Relaxed structures: KNbO3

Biaxial strain was applied to KNbO3 in the (001) plane. Positive strain is tensile. The atoms and the rest of the lattice relaxed, so that the only stress is the imposed one.

KNbO3 (P4mm), -0.8% biaxial strain in the (001) plane, relaxed in PBE (VASP) (doubtful):
{"group": "P4mm", "cell": {"a": 3.962, "c": 4.292}, "sites": [["K", "1b", 0.5, 0.5, 0.5106], ["Nb", "1a", 0, 0, 0.0287], ["O", "1a", 0, 0, 0.4542], ["O", "2c", 0, 0.5, 0.9707]]}

KNbO3 (P4mm), -1.6% biaxial strain in the (001) plane, relaxed in PBE (VASP) (doubtful):
{"group": "P4mm", "cell": {"a": 3.93, "c": 4.474}, "sites": [["K", "1b", 0.5, 0.5, 0.5221], ["Nb", "1a", 0, 0, 0.0369], ["O", "1a", 0, 0, 0.4413], ["O", "2c", 0, 0.5, 0.9672]]}

KNbO3 (P4mm), -2.4% biaxial strain in the (001) plane, relaxed in PBE (VASP) (doubtful):
{"group": "P4mm", "cell": {"a": 3.898, "c": 4.962}, "sites": [["K", "1b", 0.5, 0.5, 0.5522], ["Nb", "1a", 0, 0, 0.0479], ["O", "1a", 0, 0, 0.4088], ["O", "2c", 0, 0.5, 0.963]]}

KNbO3 (P4mm), -2.4% biaxial strain in the (001) plane, other dimensions held, relaxed in PBE (VASP):
{"group": "P4mm", "cell": {"a": 3.898, "c": 4.208}, "sites": [["K", "1b", 0.5, 0.5, 0.5069], ["Nb", "1a", 0, 0, 0.0271], ["O", "1a", 0, 0, 0.4638], ["O", "2c", 0, 0.5, 0.9685]]}
